Relaxed structures: TaWCo6

In TaWCo6, every Co atom was replaced by Al or Rh. Each began in the structure of TaWCo6, and the atoms and the lattice relaxed within its symmetry.

TaWAl6 (P4/mmm), relaxed in PBEsol (Quantum ESPRESSO):
{"group": "P4/mmm", "cell": {"a": 3.987, "c": 7.681}, "sites": [["Al", "1c", 0.5, 0.5, 0], ["Al", "1d", 0.5, 0.5, 0.5], ["Al", "4i", 0, 0.5, 0.2416], ["Ta", "1b", 0, 0, 0.5], ["W", "1a", 0, 0, 0]]}

TaWRh6 (P4/mmm), held on the lattice of TaWCo6, relaxed in PBEsol (Quantum ESPRESSO):
{"group": "P4/mmm", "cell": {"a": 3.565, "c": 7.132}, "sites": [["Rh", "1c", 0.5, 0.5, 0], ["Rh", "1d", 0.5, 0.5, 0.5], ["Rh", "4i", 0, 0.5, 0.2476], ["Ta", "1b", 0, 0, 0.5], ["W", "1a", 0, 0, 0]]}
